Relaxed structures: Pd4Au

Biaxial strain was applied to Pd4Au in the (010) plane. Positive strain is tensile. The atoms and the rest of the lattice relaxed, so that the only stress is the imposed one.

Pd4Au (Immm), relaxed in HSEsol:
{"group": "Immm", "cell": {"a": 2.845, "b": 3.698, "c": 14.196}, "sites": [["Au", "2a", 0, 0, 0], ["Pd", "4i", 0, 0, 0.2013], ["Pd", "4i", 0, 0, 0.3966]]}

Pd4Au (Immm), relaxed in HSE06:
{"group": "Immm", "cell": {"a": 2.881, "b": 3.734, "c": 14.373}, "sites": [["Au", "2a", 0, 0, 0], ["Pd", "4i", 0, 0, 0.2013], ["Pd", "4i", 0, 0, 0.3966]]}

Pd4Au (Immm), +0.5% biaxial strain in the (010) plane, relaxed in r2SCAN:
{"group": "Immm", "cell": {"a": 2.821, "b": 3.885, "c": 14.099}, "sites": [["Au", "2a", 0, 0, 0], ["Pd", "4i", 0, 0, 0.2015], ["Pd", "4i", 0, 0, 0.3972]]}

Pd4Au (Immm), +0.5% biaxial strain in the (010) plane, relaxed in PBEsol:
{"group": "Immm", "cell": {"a": 2.793, "b": 3.863, "c": 13.952}, "sites": [["Au", "2a", 0, 0, 0], ["Pd", "4i", 0, 0, 0.2014], ["Pd", "4i", 0, 0, 0.3974]]}

Pd4Au (Immm), +0.5% biaxial strain in the (010) plane, relaxed in HSEsol:
{"group": "Immm", "cell": {"a": 2.859, "b": 3.668, "c": 14.267}, "sites": [["Au", "2a", 0, 0, 0], ["Pd", "4i", 0, 0, 0.2014], ["Pd", "4i", 0, 0, 0.3965]]}

Pd4Au (Immm), +0.5% biaxial strain in the (010) plane, relaxed in HSE06:
{"group": "Immm", "cell": {"a": 2.896, "b": 3.703, "c": 14.444}, "sites": [["Au", "2a", 0, 0, 0], ["Pd", "4i", 0, 0, 0.2014], ["Pd", "4i", 0, 0, 0.3964]]}

Pd4Au (Immm), +1% biaxial strain in the (010) plane, relaxed in r2SCAN:
{"group": "Immm", "cell": {"a": 2.835, "b": 3.851, "c": 14.169}, "sites": [["Au", "2a", 0, 0, 0], ["Pd", "4i", 0, 0, 0.2014], ["Pd", "4i", 0, 0, 0.3971]]}

Pd4Au (Immm), +1% biaxial strain in the (010) plane, relaxed in PBEsol:
{"group": "Immm", "cell": {"a": 2.807, "b": 3.832, "c": 14.022}, "sites": [["Au", "2a", 0, 0, 0], ["Pd", "4i", 0, 0, 0.2014], ["Pd", "4i", 0, 0, 0.3973]]}

Pd4Au (Immm), +1% biaxial strain in the (010) plane, relaxed in HSEsol:
{"group": "Immm", "cell": {"a": 2.873, "b": 3.639, "c": 14.338}, "sites": [["Au", "2a", 0, 0, 0], ["Pd", "4i", 0, 0, 0.2015], ["Pd", "4i", 0, 0, 0.3964]]}

Pd4Au (Immm), +1% biaxial strain in the (010) plane, relaxed in HSE06:
{"group": "Immm", "cell": {"a": 2.91, "b": 3.674, "c": 14.516}, "sites": [["Au", "2a", 0, 0, 0], ["Pd", "4i", 0, 0, 0.2015], ["Pd", "4i", 0, 0, 0.3963]]}

Pd4Au (Immm), +1.5% biaxial strain in the (010) plane, relaxed in r2SCAN:
{"group": "Immm", "cell": {"a": 2.849, "b": 3.818, "c": 14.239}, "sites": [["Au", "2a", 0, 0, 0], ["Pd", "4i", 0, 0, 0.2014], ["Pd", "4i", 0, 0, 0.3969]]}

Pd4Au (Immm), +1.5% biaxial strain in the (010) plane, relaxed in PBEsol:
{"group": "Immm", "cell": {"a": 2.821, "b": 3.8, "c": 14.091}, "sites": [["Au", "2a", 0, 0, 0], ["Pd", "4i", 0, 0, 0.2014], ["Pd", "4i", 0, 0, 0.3971]]}

Pd4Au (Immm), +1.5% biaxial strain in the (010) plane, relaxed in HSEsol:
{"group": "Immm", "cell": {"a": 2.887, "b": 3.61, "c": 14.409}, "sites": [["Au", "2a", 0, 0, 0], ["Pd", "4i", 0, 0, 0.2015], ["Pd", "4i", 0, 0, 0.3963]]}

Pd4Au (Immm), +1.5% biaxial strain in the (010) plane, relaxed in HSE06:
{"group": "Immm", "cell": {"a": 2.925, "b": 3.645, "c": 14.588}, "sites": [["Au", "2a", 0, 0, 0], ["Pd", "4i", 0, 0, 0.2015], ["Pd", "4i", 0, 0, 0.3962]]}

Pd4Au (Immm), +1.5% biaxial strain in the (010) plane, other dimensions held, relaxed in r2SCAN:
{"group": "Immm", "cell": {"a": 2.849, "b": 3.918, "c": 14.239}, "sites": [["Au", "2a", 0, 0, 0], ["Pd", "4i", 0, 0, 0.2015], ["Pd", "4i", 0, 0, 0.3971]]}

Pd4Au (Immm), +1.5% biaxial strain in the (010) plane, other dimensions held, relaxed in PBEsol:
{"group": "Immm", "cell": {"a": 2.821, "b": 3.895, "c": 14.091}, "sites": [["Au", "2a", 0, 0, 0], ["Pd", "4i", 0, 0, 0.2015], ["Pd", "4i", 0, 0, 0.3973]]}

Pd4Au (Immm), +1.5% biaxial strain in the (010) plane, other dimensions held, relaxed in HSEsol:
{"group": "Immm", "cell": {"a": 2.887, "b": 3.698, "c": 14.409}, "sites": [["Au", "2a", 0, 0, 0], ["Pd", "4i", 0, 0, 0.2014], ["Pd", "4i", 0, 0, 0.3963]]}

Pd4Au (Immm), +1.5% biaxial strain in the (010) plane, other dimensions held, relaxed in HSE06:
{"group": "Immm", "cell": {"a": 2.925, "b": 3.733, "c": 14.588}, "sites": [["Au", "2a", 0, 0, 0], ["Pd", "4i", 0, 0, 0.2014], ["Pd", "4i", 0, 0, 0.3963]]}
